Relaxed structures: GaSBr

In GaSBr, one Br atom in 8 was replaced by Se, Te or I. All runs used one cell of 24 atoms, in which the atoms and the lattice relaxed.

GaSBr (Pmmn), relaxed in PBE+D3(BJ) (GPAW):
{"group": "Pmmn", "origin": 2, "cell": {"a": 3.55, "b": 5.041, "c": 7.71}, "sites": [["Br", "2a", 0.25, 0.25, 0.6395], ["Ga", "2b", 0.25, 0.75, 0.1213], ["S", "2a", 0.25, 0.25, 0.0913]]}

Se substituting for Br in GaSBr (Pmmn), 1 in 8, spin-polarized, relaxed in PBE+D3(BJ) (GPAW):
{"group": "Fmm2", "cell": {"a": 10.107, "b": 14.214, "c": 15.045}, "sites": [["Br", "4a", 0, 0, 0.8155], ["Br", "8c", 0, 0.2466, 0.8157], ["Br", "16e", 0.2437, 0.1249, 0.1844], ["Ga", "8b", 0.25, 0.25, 0.0611], ["Ga", "8c", 0, 0.1209, 0.4376], ["Ga", "8c", 0, 0.1251, 0.9376], ["Ga", "8d", 0.2497, 0, 0.5619], ["S", "4a", 0, 0, 0.0465], ["S", "4a", 0, 0, 0.5532], ["S", "8c", 0, 0.2475, 0.5454], ["S", "16e", 0.2491, 0.1244, 0.9528], ["Se", "4a", 0, 0, 0.3173]]}

Te substituting for Br in GaSBr (Pmmn), 1 in 8, spin-polarized, relaxed in PBE+D3(BJ) (GPAW):
{"group": "Fmm2", "cell": {"a": 10.116, "b": 14.297, "c": 15.221}, "sites": [["Br", "4a", 0, 0, 0.8191], ["Br", "8c", 0, 0.2431, 0.8178], ["Br", "16e", 0.2466, 0.1252, 0.183], ["Ga", "8b", 0.25, 0.25, 0.0605], ["Ga", "8c", 0, 0.123, 0.4383], ["Ga", "8c", 0, 0.1244, 0.9397], ["Ga", "8d", 0.2487, 0, 0.5614], ["S", "4a", 0, 0, 0.0479], ["S", "4a", 0, 0, 0.5513], ["S", "8c", 0, 0.2477, 0.5455], ["S", "16e", 0.2484, 0.1246, 0.9544], ["Te", "4a", 0, 0, 0.3062]]}

I substituting for Br in GaSBr (Pmmn), 1 in 8, relaxed in PBE+D3(BJ) (GPAW):
{"group": "Fmm2", "cell": {"a": 10.076, "b": 14.273, "c": 15.723}, "sites": [["Br", "4a", 0, 0, 0.8239], ["Br", "8c", 0, 0.2464, 0.8232], ["Br", "16e", 0.2465, 0.1255, 0.6775], ["Ga", "8b", 0.25, 0.25, 0.0602], ["Ga", "8c", 0, 0.1242, 0.9412], ["Ga", "8c", 0, 0.1268, 0.4404], ["Ga", "8d", 0.2487, 0, 0.5601], ["I", "4a", 0, 0, 0.3107], ["S", "4a", 0, 0, 0.0461], ["S", "4a", 0, 0, 0.5437], ["S", "8c", 0, 0.2495, 0.045], ["S", "16e", 0.2496, 0.1252, 0.9563]]}
